Relaxed structures: PdTi2Te4

In PdTi2Te4, every Ti atom was replaced by Cr or Fe. Each began in the structure of PdTi2Te4, and the atoms and the lattice relaxed within its symmetry.

PdTi2Te4 (C2/m), relaxed in r2SCAN (VASP):
{"group": "C2/m", "cell": {"a": 14.549, "b": 3.912, "c": 6.77, "beta": 117.06}, "sites": [["Pd", "2a", 0, 0, 0], ["Te", "4i", 0.1185, 0, 0.4608], ["Te", "4i", 0.129, 0.5, 0.9605], ["Ti", "4i", 0.248, 0, 0.2667]]}

PdCr2Te4 (C2/m), spin-polarized, not the ground state, relaxed in r2SCAN (VASP):
{"group": "C2/m", "cell": {"a": 13.883, "b": 4.051, "c": 6.926, "beta": 119.21}, "sites": [["Cr", "4i", 0.2426, 0.5, 0.7239], ["Pd", "2a", 0, 0, 0], ["Te", "4i", 0.1204, 0, 0.4544], ["Te", "4i", 0.1375, 0.5, 0.9772]]}

PdFe2Te4 (C2/m), spin-polarized, relaxed in r2SCAN (VASP) (doubtful):
{"group": "C2/m", "cell": {"a": 13.543, "b": 3.951, "c": 6.812, "beta": 118.53}, "sites": [["Fe", "4i", 0.2439, 0.5, 0.7054], ["Pd", "2a", 0, 0, 0], ["Te", "4i", 0.1144, 0, 0.4581], ["Te", "4i", 0.142, 0.5, 0.982]]}

PdCr2Te4 (C2/m), held on the lattice of PdTi2Te4, spin-polarized, relaxed in PBEsol (VASP):
{"group": "C2/m", "cell": {"a": 14.118, "b": 3.773, "c": 6.781, "beta": 116.92}, "sites": [["Cr", "4i", 0.245, 0.5, 0.72], ["Pd", "2a", 0, 0, 0], ["Te", "4i", 0.1185, 0, 0.4555], ["Te", "4i", 0.1399, 0.5, 0.9762]]}

PdCr2Te4 (C2/m), held on the lattice of PdTi2Te4, spin-polarized, relaxed in r2SCAN (VASP):
{"group": "C2/m", "cell": {"a": 14.549, "b": 3.912, "c": 6.767, "beta": 117.04}, "sites": [["Cr", "4i", 0.2435, 0.5, 0.7231], ["Pd", "2a", 0, 0, 0], ["Te", "4i", 0.1214, 0, 0.4538], ["Te", "4i", 0.1384, 0.5, 0.9782]]}
